Relaxed structures: Li16Nb2N8O

Biaxial strain was applied to Li16Nb2N8O in the (0001) plane. Positive strain is tensile. Indices refer to the conventional cell of the ordered crystal (R-3). The atoms and the rest of the lattice relaxed, so that the only stress is the imposed one.

Li16Nb2N8O (R-3), -1.6% biaxial strain in the (0001) plane, relaxed in PBE (VASP):
{"group": "R-3", "cell": {"a": 5.879, "c": 25.812}, "sites": [["Li", "6c", 0, 0, 0.0779], ["Li", "6c", 0, 0, 0.419], ["Li", "18f", 0.0087, 0.3683, 0.3095], ["Li", "18f", 0.0239, 0.3871, 0.8087], ["N", "6c", 0, 0, 0.3253], ["N", "18f", 0.0014, 0.3146, 0.2241], ["Nb", "6c", 0, 0, 0.2494], ["O", "3a", 0, 0, 0]]}

Li16Nb2N8O (R-3), -0.8% biaxial strain in the (0001) plane, relaxed in PBE (VASP):
{"group": "R-3", "cell": {"a": 5.927, "c": 25.615}, "sites": [["Li", "6c", 0, 0, 0.0776], ["Li", "6c", 0, 0, 0.4183], ["Li", "18f", 0.0083, 0.6411, 0.3095], ["Li", "18f", 0.0241, 0.6361, 0.8085], ["N", "6c", 0, 0, 0.3259], ["N", "18f", 0.0013, 0.688, 0.2244], ["Nb", "6c", 0, 0, 0.2494], ["O", "3a", 0, 0, 0]]}

Li16Nb2N8O (R-3), +0.8% biaxial strain in the (0001) plane, relaxed in PBE (VASP):
{"group": "R-3", "cell": {"a": 6.022, "c": 25.278}, "sites": [["Li", "6c", 0, 0, 0.0771], ["Li", "6c", 0, 0, 0.4171], ["Li", "18f", 0.0077, 0.3653, 0.3096], ["Li", "18f", 0.0246, 0.3898, 0.8084], ["N", "6c", 0, 0, 0.3268], ["N", "18f", 0.001, 0.3106, 0.2247], ["Nb", "6c", 0, 0, 0.2493], ["O", "3a", 0, 0, 0]]}

Li16Nb2N8O (R-3), +1.6% biaxial strain in the (0001) plane, relaxed in PBE (VASP):
{"group": "R-3", "cell": {"a": 6.07, "c": 25.132}, "sites": [["Li", "6c", 0, 0, 0.077], ["Li", "6c", 0, 0, 0.4167], ["Li", "18f", 0.0075, 0.3645, 0.3096], ["Li", "18f", 0.0249, 0.3904, 0.8083], ["N", "6c", 0, 0, 0.3272], ["N", "18f", 0.0008, 0.3092, 0.2249], ["Nb", "6c", 0, 0, 0.2492], ["O", "3a", 0, 0, 0]]}

Li16Nb2N8O (R-3), +1.6% biaxial strain in the (0001) plane, other dimensions held, relaxed in PBE (VASP):
{"group": "R-3", "cell": {"a": 6.07, "c": 25.448}, "sites": [["Li", "6c", 0, 0, 0.0767], ["Li", "6c", 0, 0, 0.4173], ["Li", "18f", 0.0083, 0.3646, 0.3096], ["Li", "18f", 0.0258, 0.3909, 0.8083], ["N", "6c", 0, 0, 0.3264], ["N", "18f", 0.001, 0.309, 0.2248], ["Nb", "6c", 0, 0, 0.2492], ["O", "3a", 0, 0, 0]]}
